Computed properties of Rb3PCl6 (Fm-3m)

This crystal was modelled from Rb3AsCl6 (Fm-3m) by replacing As by P.

We optimised the atoms and lattice with plane-wave r2SCAN in VASP, keeping the symmetry. We then ran the hybrid PBE0 (VASP) and PBEsol+SOC (GPAW) on the result. For comparison we relaxed it with PBEsol (VASP).

Computing times, on virtual CPUs of a shared AMD EPYC server
Method | k-points | One run
r2SCAN (VASP) | 4×4×4 | not given
r2SCAN (GPAW) | 4×4×4 | 2.5 min on 4 CPUs
PBEsol (VASP) | 4×4×4 | not given
PBEsol+SOC (GPAW) | 4×4×4 | 96 s on 2 CPUs
mBJ (VASP) | 4×4×4 | not given
PBE0 (VASP) | 2×2×2 | not given
One run is the wall time to compute the 10-atom cell from scratch, at fixed geometry with those k-points, plus any analysis of its bands, orbitals and charges, which differs between methods.

A machine-learned potential finds that this structure, once disturbed, distorts and gains at least 49 meV per atom. The formation energy's elemental references include orthorhombic P.

data_Rb3PCl6
_symmetry_space_group_name_H-M 'Fm-3m'
_symmetry_Int_Tables_number 225
_cell_length_a 10.902
_cell_length_b 10.902
_cell_length_c 10.902
_cell_angle_alpha 90
_cell_angle_beta 90
_cell_angle_gamma 90
loop_
_atom_site_label
_atom_site_fract_x
_atom_site_fract_y
_atom_site_fract_z
Cl1 0 0 0.2211
P1 0 0 0
Rb1 0.25 0.25 0.25
Rb2 0 0 0.5

P has 6 Cl at 2.41 Å.

Property | r2SCAN | PBE0 | PBEsol | PBEsol+SOC
Band gap (eV) | 3.22 | 4.58 | 2.88 | 2.89
Formation energy (eV/atom) | −1.535 | n/a | −1.402 | n/a
Volume per atom (Å³) | 32.39 | n/a | 31.60 | n/a
Harmonic-mean electron mass (m_e) | 0.652 | n/a | 0.577 | 0.598
Harmonic-mean hole mass (m_e) | 1.08 | n/a | 0.95 | 1.01
Long-wavelength refractive index | n/a | n/a | 1.76 | n/a

In r2SCAN the gap is direct; the valence edge is mainly Cl p and P s; the conduction edge is mainly P p and Cl p. mBJ in the program VASP disagrees on the harmonic-mean electron mass, giving 0.977 m_e. The machine-learned potential SevenNet-0 disagrees on the volume per atom, giving 34.75 Å³.

At 0 K, PBEsol finds it unstable, with imaginary vibration at the zone centre (down to 55i cm⁻¹).